Crystal record: MgHgAsBr (R3m)

The starting structure is that of HgS (F-43m), with S replaced by equal parts of As and Br and half of the Hg replaced by Mg in one ordered arrangement.

How was it computed?
PBEsol: plane-wave DFT (GPAW), gave the structure
HSE06: hybrid DFT (VASP), at the PBEsol geometry
PET-OMat-S: machine-learned potential, relaxed for itself

Computing times, on virtual CPUs of a shared server
Method | k-points | One run
PBEsol (GPAW) | 8×8×8 | 2.4 min on 2 CPUs
HSE06 (VASP) | 4×4×4 | not given
PET-OMat-S | n/a | under 1 s on 1 CPU
One run is the wall time to compute the 4-atom cell from scratch, at fixed geometry with those k-points, plus any analysis of its bands, orbitals and charges, which differs between methods.

A machine-learned potential finds that this structure, once disturbed, distorts and gains at least 15 meV per atom. Spin-orbit coupling is left out of the properties listed below, though the crystal holds Hg. The formation energy's elemental references include the Br2 molecule.

Where are the atoms?
The crystal is trigonal (R3m). Its primitive cell in POSCAR format:
MgHgAsBr
1.0
-2.2209 3.8468 0
2.2209 3.8468 0
2.2209 -1.2823 -7.0163
Mg As Br Hg
1 1 1 1
Direct
0.9668 0.5166 0.4502
0.2723 0.8638 0.4085
0.2247 0.3876 0.8371
0.0362 0.9819 0.0542

Mg has 3 As at 2.58 and 1 Br at 2.71 Å; Hg has 1 As at 2.49 and 3 Br at 2.98 Å.

What is known of its stability?
At 0 K, PET-OMat-S finds a vibration that is very soft or unstable.

What does the calculation predict?
Property | PBEsol | HSE06 | PET-OMat-S
Band gap (eV) | 0.00 | 0.64 | n/a
Formation energy (eV/atom) | −0.436 | n/a | −0.477
Volume per atom (Å³) | 29.97 | n/a | 31.75

It has no band gap in PBEsol. mBJ in the program VASP has no result, as it failed a test of convergence.